Relaxed structures: WMoS3Te

One point defect at a time was put into WMoS3Te: S-on-Mo antisite (site 1 of 2); Te vacancy (site 2 of 2). The perfect cell has 36 atoms. Its lattice was held, and the atoms relaxed.

A neutral S-on-Mo antisite (site 1 of 2) in WMoS3Te (P3m1), 36-atom cell, relaxed in PBE+D3(BJ) (VASP):
{"group": "P31m", "cell": {"a": 5.606, "c": 24.909}, "sites": [["Mo", "2b", "1/3", "2/3", 0.6234], ["Mo", "3c", 0, 0.6667, 0.8736], ["S", "1a", 0, 0, 0.3113], ["S", "1a", 0, 0, 0.6587], ["S", "1a", 0, 0, 0.8117], ["S", "1a", 0, 0, 0.9353], ["S", "2b", "1/3", "2/3", 0.3112], ["S", "2b", "1/3", "2/3", 0.812], ["S", "2b", "1/3", "2/3", 0.9353], ["S", "3c", 0, 0.6496, 0.6912], ["S", "3c", 0, 0.6576, 0.5655], ["S", "3c", 0, 0.6667, 0.0509], ["Te", "1a", 0, 0, 0.4507], ["Te", "2b", "1/3", "2/3", 0.4512], ["Te", "3c", 0, 0.6667, 0.1906], ["W", "1a", 0, 0, 0.1116], ["W", "2b", "1/3", "2/3", 0.1116], ["W", "3c", 0, 0.6661, 0.372]]}

A neutral Te vacancy (site 2 of 2) in WMoS3Te (P3m1), 36-atom cell, relaxed in PBE+D3(BJ) (VASP):
{"group": "P31m", "cell": {"a": 5.606, "c": 24.909}, "sites": [["Mo", "1a", 0, 0, 0.6334], ["Mo", "2b", "1/3", "2/3", 0.6333], ["Mo", "3c", 0, 0.6667, 0.8729], ["S", "1a", 0, 0, 0.3084], ["S", "1a", 0, 0, 0.8113], ["S", "1a", 0, 0, 0.9346], ["S", "2b", "1/3", "2/3", 0.3125], ["S", "2b", "1/3", "2/3", 0.8113], ["S", "2b", "1/3", "2/3", 0.9346], ["S", "3c", 0, 0.6665, 0.695], ["S", "3c", 0, 0.6668, 0.0492], ["S", "3c", 0, 0.6675, 0.5717], ["Te", "2b", "1/3", "2/3", 0.4501], ["Te", "3c", 0, 0.6663, 0.1888], ["W", "1a", 0, 0, 0.11], ["W", "2b", "1/3", "2/3", 0.1099], ["W", "3c", 0, 0.6835, 0.372]]}
